Relaxed structures: Ti3Te

The crystal structure of Ti3Te was changed from Pm-3n to Pm-3m or P63/mmc. The composition was held, and the atoms and the lattice relaxed within each structure's symmetry.

Ti3Te (Pm-3n), relaxed in LDA (VASP):
{"group": "Pm-3n", "cell": {"a": 5.082}, "sites": [["Te", "2a", 0, 0, 0], ["Ti", "6c", 0, 0.5, 0.25]]}

Ti3Te (Pm-3n), relaxed in OFR2 (VASP):
{"group": "Pm-3n", "cell": {"a": 5.155}, "sites": [["Te", "2a", 0, 0, 0], ["Ti", "6c", 0, 0.5, 0.25]]}

Ti3Te (Pm-3m), relaxed in OFR2 (VASP):
{"group": "Pm-3m", "cell": {"a": 4.105}, "sites": [["Te", "1a", 0, 0, 0], ["Ti", "3c", 0, 0.5, 0.5]]}

Ti3Te (P63/mmc), unstable to distortion according to a learned potential, relaxed in r2SCAN (our DFT code):
{"group": "P6_3/mmc", "cell": {"a": 5.78, "c": 4.847}, "sites": [["Te", "2d", "1/3", "2/3", 0.75], ["Ti", "6h", 0.1617, 0.3233, 0.25]]}

Ti3Te (P63/mmc), unstable to distortion according to a learned potential, relaxed in PBEsol (our DFT code):
{"group": "P6_3/mmc", "cell": {"a": 5.737, "c": 4.773}, "sites": [["Te", "2d", "1/3", "2/3", 0.75], ["Ti", "6h", 0.1614, 0.3228, 0.25]]}

Ti3Te (P63/mmc), unstable to distortion according to a learned potential, relaxed in LDA (VASP):
{"group": "P6_3/mmc", "cell": {"a": 5.689, "c": 4.728}, "sites": [["Te", "2d", "1/3", "2/3", 0.75], ["Ti", "6h", 0.1608, 0.3215, 0.25]]}

Ti3Te (P63/mmc), unstable to distortion according to a learned potential, relaxed in OFR2 (VASP):
{"group": "P6_3/mmc", "cell": {"a": 5.752, "c": 4.816}, "sites": [["Te", "2d", "1/3", "2/3", 0.75], ["Ti", "6h", 0.1617, 0.3233, 0.25]]}
